Relaxed structures: Sn2SeS3

One point defect at a time was put into a sheet of Sn2SeS3: S vacancy; S-on-Sn antisite (next to 4 S and 2 Se); Sn-on-Se antisite. The perfect cell has 36 atoms. Its lattice was held, and the atoms relaxed.

A neutral S vacancy in a sheet of Sn2SeS3, 36-atom cell, relaxed in PBE:
35
Lattice="0 12.963 0 -11.2263 -6.4815 0 0 0 16.2703" pbc="T T F"
Se -9.324 -1.107 6.484
S -5.615 -0.878 6.47
S -1.721 5.318 6.473
Se -5.642 5.353 6.463
Se -1.784 11.899 6.512
S -3.732 2.188 6.641
S -3.804 8.625 6.568
S -11.189 -4.388 6.715
S -7.482 -4.303 6.687
S -11.194 2.193 6.695
S -7.541 2.2 6.697
S -9.175 5.504 7.007
Sn -5.676 -2.987 7.749
Sn -3.598 6.31 7.733
Sn -11.203 -0.013 8.076
Sn -3.724 0.04 8.059
Sn -7.527 0.057 8.117
Sn -1.84 3.184 8.108
Sn -5.643 3.258 8.149
Sn -1.892 9.716 8.08
Sn -9.329 -3.277 8.177
Sn -9.348 3.261 8.281
Sn -11.18 6.478 8.291
Sn -7.343 6.513 8.694
S -3.872 10.726 9.432
S -7.393 -2.147 9.525
S -3.714 4.39 9.499
S -9.422 1.013 9.63
S -1.939 1.059 9.62
S -0.032 4.352 9.558
Se -2.072 7.496 9.606
Se -5.6 1.044 9.725
S -0.093 10.75 9.681
S -7.474 4.038 9.827
Se -9.569 -5.239 10.02

A neutral S-on-Sn antisite (next to 4 S and 2 Se) in a sheet of Sn2SeS3, 36-atom cell, relaxed in PBE:
36
Lattice="0 12.963 0 -11.2263 -6.4815 0 0 0 16.2703" pbc="T T F"
Se -9.345 -1.106 6.497
Se -5.71 5.457 6.52
Se -1.844 11.887 6.497
S -11.218 -4.326 6.678
S -5.616 -1.091 6.676
S -11.218 2.169 6.676
S -7.483 2.164 6.679
S -3.761 2.175 6.676
S -1.893 5.41 6.676
S -9.252 5.464 6.713
S -7.487 8.521 6.713
S -3.744 8.639 6.679
Sn -9.335 -3.278 8.137
Sn -7.484 0 8.135
Sn -3.74 0.003 8.135
Sn -1.871 3.241 8.135
Sn -9.338 3.271 8.135
Sn -5.633 3.278 8.133
Sn -11.184 6.483 8.137
S -7.484 6.481 8.135
Sn -3.785 6.48 8.133
Sn -0.002 6.478 8.135
Sn -5.63 9.692 8.135
Sn -1.871 9.722 8.135
S -11.208 -2.175 9.594
S -7.485 -2.164 9.591
S -9.352 1.091 9.594
S -1.85 1.071 9.594
S -11.224 4.324 9.591
S -3.75 4.326 9.592
S -7.482 4.442 9.557
S -5.717 7.499 9.557
S -3.75 10.794 9.594
Se -5.623 1.106 9.773
Se -9.258 7.506 9.75
Se -1.898 7.558 9.773

A neutral Sn-on-Se antisite in a sheet of Sn2SeS3, 36-atom cell, relaxed in PBE:
36
Lattice="0 12.963 0 -11.2263 -6.4815 0 0 0 16.2703" pbc="T T F"
S -7.503 -4.155 6.341
Se -9.397 -0.781 6.254
S -9.499 5.137 6.413
S -0.088 2.244 6.528
Se -5.574 5.388 6.468
S -5.616 -1.047 6.711
Se -1.804 -0.989 6.721
S -7.489 2.211 6.72
S -3.822 2.175 6.724
S -1.955 5.44 6.682
S -0.119 8.68 6.705
S -3.761 8.686 6.758
Sn -7.746 6.539 7.427
Sn -9.459 -2.984 7.573
Sn -5.64 -3.201 8.137
Sn -7.51 0.046 8.096
Sn -1.906 3.25 8.116
Sn -0.085 6.534 8.11
Sn -9.437 3.241 8.158
Sn -5.65 3.259 8.218
Sn -3.796 6.502 8.2
Sn -3.737 0.047 8.257
Sn -1.897 9.769 8.282
Sn -11.143 -6.409 8.454
S -7.727 -2.334 9.387
S -11.134 -2.2 9.432
S -9.397 1.014 9.563
S -3.792 4.352 9.628
S -3.82 -2.129 9.69
S -2.018 1.259 9.737
Se -5.698 1.04 9.832
S -11.223 4.121 9.778
S -7.539 4.121 9.803
Se -1.909 7.52 9.837
S -5.494 7.713 9.771
Sn -7.876 6.683 10.305
